Relaxed structures from a DFT study of Sr on Ga's site in GaN (P63mc)

They can include metastable forms and reference structures, such as a clean host or a free molecule. Learned potentials proposed many of the starting structures, and made any amorphous part.

A periodic cell (Ga35N36Sr, charge +1, net moment 2 μB), relaxed in DD-RSH-CAM:
72
Lattice="9.5516 0 0 4.7758 8.2719 0 0 0 10.3689" pbc="T T T"
Ga 6.352 1.812 0.01
Ga 4.776 4.596 -0.001
Ga 7.879 4.65 0.045
Ga 6.381 7.25 0.044
Ga 9.561 7.356 -0.001
Ga 12.705 7.352 0.01
Ga 3.297 1.867 0.055
Ga 11.224 4.676 0.054
N 4.77 4.59 1.944
N 9.546 7.347 1.946
N 3.174 1.832 1.977
N 6.362 1.83 1.962
N 7.957 4.586 1.971
N 11.136 4.587 1.977
N 12.728 7.349 1.962
N 6.362 7.352 1.971
N 9.55 1.834 2.191
Ga 4.781 0.906 2.601
Ga 7.954 0.914 2.641
Ga 3.187 3.677 2.606
Ga 6.355 3.664 2.595
Ga 4.761 6.426 2.595
Ga 7.966 6.434 2.601
Ga 11.137 6.442 2.601
Ga 1.585 0.915 2.668
Ga 9.547 3.669 2.667
N 4.784 0.912 4.541
N 3.195 3.682 4.543
N 6.363 3.679 4.539
N 4.777 6.427 4.54
N 7.969 6.437 4.539
N 11.143 6.441 4.542
N 1.613 0.91 4.62
N 7.951 0.913 4.6
N 9.556 3.696 4.62
Ga 3.215 1.849 5.17
Ga 6.36 1.845 5.179
Ga 9.548 1.833 5.178
Ga 4.78 4.597 5.189
Ga 7.938 4.608 5.167
Ga 11.169 4.614 5.17
Ga 6.37 7.325 5.167
Ga 12.738 7.341 5.18
Ga 9.556 7.354 5.186
N 3.218 1.852 7.112
N 6.352 1.851 7.118
N 4.776 4.593 7.149
N 7.929 4.605 7.112
N 11.174 4.612 7.114
N 6.366 7.314 7.112
N 9.551 7.349 7.143
N 12.74 7.328 7.119
N 9.56 1.837 7.229
Ga 1.655 0.881 7.616
Ga 9.553 3.74 7.617
Ga 7.896 0.88 7.747
Ga 4.788 0.918 7.769
Ga 3.188 3.676 7.763
Ga 6.363 3.67 7.771
Ga 4.77 6.429 7.771
Ga 7.961 6.429 7.761
Ga 11.151 6.439 7.77
N 1.98 0.703 9.579
N 7.749 0.799 9.643
N 9.557 4.106 9.582
N 4.77 0.909 9.722
N 3.171 3.668 9.736
N 6.369 3.665 9.736
N 4.769 6.442 9.736
N 7.972 6.436 9.721
N 11.135 6.432 9.722
Sr 9.654 1.887 10.221

A periodic cell (Ga35N36Sr, charge -1), relaxed in DD-RSH-CAM:
72
Lattice="9.5516 0 0 4.7758 8.2719 0 0 0 10.3689" pbc="T T T"
Sr 9.549 1.833 0.03
N 4.78 4.595 1.944
N 9.554 7.351 1.939
N 3.178 1.833 1.953
N 6.379 1.832 1.953
N 7.972 4.588 1.955
N 11.139 4.588 1.953
N 6.371 7.362 1.954
N 12.739 7.361 1.953
N 9.554 1.836 2.362
Ga 4.779 0.916 2.575
Ga 3.185 3.674 2.574
Ga 6.375 3.674 2.575
Ga 4.78 6.438 2.575
Ga 7.964 6.433 2.577
Ga 11.145 6.433 2.575
Ga 1.612 0.91 2.681
Ga 7.946 0.909 2.681
Ga 9.556 3.694 2.681
N 4.784 0.917 4.527
N 3.198 3.683 4.527
N 6.373 3.682 4.528
N 4.784 6.433 4.529
N 7.972 6.439 4.529
N 11.147 6.439 4.527
N 1.634 0.904 4.624
N 7.934 0.903 4.623
N 9.561 3.718 4.624
Ga 3.214 1.85 5.186
Ga 6.353 1.849 5.186
Ga 9.559 1.841 5.17
Ga 4.785 4.599 5.178
Ga 7.951 4.613 5.187
Ga 11.17 4.613 5.187
Ga 6.38 7.334 5.188
Ga 12.738 7.332 5.186
Ga 9.559 7.356 5.181
N 3.215 1.857 7.113
N 6.341 1.855 7.113
N 4.78 4.595 7.134
N 7.934 4.608 7.115
N 11.177 4.607 7.114
N 6.369 7.319 7.115
N 12.739 7.316 7.113
N 9.554 7.351 7.138
N 9.553 1.835 7.163
Ga 1.638 0.896 7.726
Ga 7.918 0.892 7.723
Ga 9.556 3.723 7.727
Ga 4.777 0.922 7.789
Ga 3.19 3.677 7.776
Ga 6.37 3.675 7.776
Ga 4.779 6.433 7.775
Ga 7.96 6.43 7.789
Ga 11.149 6.429 7.789
N 1.863 0.773 9.591
N 7.702 0.769 9.591
N 9.562 3.983 9.591
N 4.781 0.921 9.732
N 3.193 3.679 9.734
N 6.38 3.675 9.734
N 4.783 6.444 9.734
N 7.965 6.434 9.731
N 11.15 6.433 9.732
Ga 3.217 1.819 10.349
Ga 6.344 1.816 10.349
Ga 7.975 4.633 10.35
Ga 11.146 4.63 10.35
Ga 6.41 7.344 10.35
Ga 12.706 7.341 10.349
Ga 9.557 7.354 10.343
Ga 4.786 4.6 10.359

A periodic cell (Ga35N36Sr, net moment 1 μB), relaxed in DD-RSH-CAM:
72
Lattice="9.5516 0 0 4.7758 8.2719 0 0 0 10.3689" pbc="T T T"
Ga 3.215 1.839 0
Ga 6.268 1.883 0.039
Ga 7.994 4.638 0.004
Ga 11.155 4.608 0
Ga 12.713 7.24 0.035
Ga 6.434 7.349 0.003
N 4.792 4.605 1.947
N 9.563 7.357 1.945
N 3.195 1.843 1.962
N 6.387 1.843 1.97
N 7.981 4.598 1.965
N 11.154 4.599 1.962
N 6.383 7.367 1.964
N 12.748 7.366 1.968
N 9.561 1.841 2.253
Ga 4.78 0.917 2.592
Ga 3.198 3.684 2.586
Ga 6.386 3.694 2.593
Ga 4.799 6.441 2.591
Ga 7.974 6.439 2.592
Ga 11.144 6.435 2.593
Ga 1.612 0.925 2.661
Ga 7.968 0.923 2.683
Ga 9.567 3.686 2.659
N 4.786 0.919 4.536
N 3.206 3.689 4.536
N 6.38 3.692 4.539
N 4.795 6.437 4.538
N 7.978 6.442 4.54
N 11.149 6.44 4.537
N 1.628 0.916 4.614
N 7.95 0.913 4.627
N 9.568 3.705 4.614
Ga 9.571 1.847 5.188
Ga 3.213 1.856 5.183
Ga 6.351 1.859 5.17
Ga 4.79 4.604 5.185
Ga 7.965 4.614 5.189
Ga 11.172 4.608 5.185
Ga 6.388 7.344 5.188
Ga 12.745 7.327 5.171
Ga 9.562 7.358 5.186
N 3.21 1.86 7.116
N 6.335 1.859 7.107
N 4.787 4.601 7.145
N 7.947 4.605 7.125
N 11.175 4.6 7.119
N 6.374 7.328 7.122
N 12.737 7.31 7.109
N 9.557 7.353 7.143
N 9.547 1.828 7.205
Ga 7.903 0.886 7.614
Ga 1.656 0.893 7.741
Ga 9.562 3.732 7.749
Ga 4.769 0.923 7.776
Ga 3.196 3.681 7.779
Ga 6.377 3.683 7.772
Ga 4.787 6.437 7.771
Ga 7.963 6.431 7.787
Ga 11.143 6.42 7.774
N 7.546 0.686 9.558
N 1.859 0.798 9.624
N 9.576 3.931 9.634
N 4.792 0.915 9.725
N 3.213 3.69 9.739
N 6.399 3.683 9.737
N 7.976 6.433 9.732
N 11.145 6.433 9.725
N 4.796 6.465 9.736
Sr 9.428 1.734 10.288
Ga 4.8 4.611 10.367
Ga 9.554 7.351 10.358
